Relaxed structures: SrClBr

In SrClBr, a fraction x of the Sr atoms was replaced by Ba. Every composition used one cell of 12 atoms with 4 of these sites, and the atoms and the lattice relaxed.

BaSr3Cl4Br4 (I4mm), relaxed in PBEsol:
{"group": "I4mm", "cell": {"a": 7.194, "c": 14.35}, "sites": [["Ba", "2a", 0, 0, 0.8823], ["Br", "8c", 0.2458, 0.2458, 0.2476], ["Cl", "8c", 0.244, 0.244, 0.5022], ["Sr", "2a", 0, 0, 0.3821], ["Sr", "4b", 0, 0.5, 0.1182]]}

BaSrCl2Br2 (P4mm), relaxed in r2SCAN:
{"group": "P4mm", "cell": {"a": 5.207, "c": 7.39}, "sites": [["Ba", "1b", 0.5, 0.5, 0.2637], ["Br", "2c", 0, 0.5, 0.9901], ["Cl", "2c", 0, 0.5, 0.5096], ["Sr", "1a", 0, 0, 0.737]]}

BaSrCl2Br2 (P4mm), relaxed in PBEsol:
{"group": "P4mm", "cell": {"a": 5.131, "c": 7.28}, "sites": [["Ba", "1b", 0.5, 0.5, 0.264], ["Br", "2c", 0, 0.5, 0.9903], ["Cl", "2c", 0, 0.5, 0.5094], ["Sr", "1a", 0, 0, 0.7367]]}

Ba3SrCl4Br4 (I4mm), relaxed in PBEsol:
{"group": "I4mm", "cell": {"a": 7.345, "c": 14.656}, "sites": [["Ba", "2a", 0, 0, 0.6182], ["Ba", "4b", 0, 0.5, 0.3819], ["Br", "8c", 0.2456, 0.2456, 0.2476], ["Cl", "8c", 0.2439, 0.2439, 0.0024], ["Sr", "2a", 0, 0, 0.1179]]}
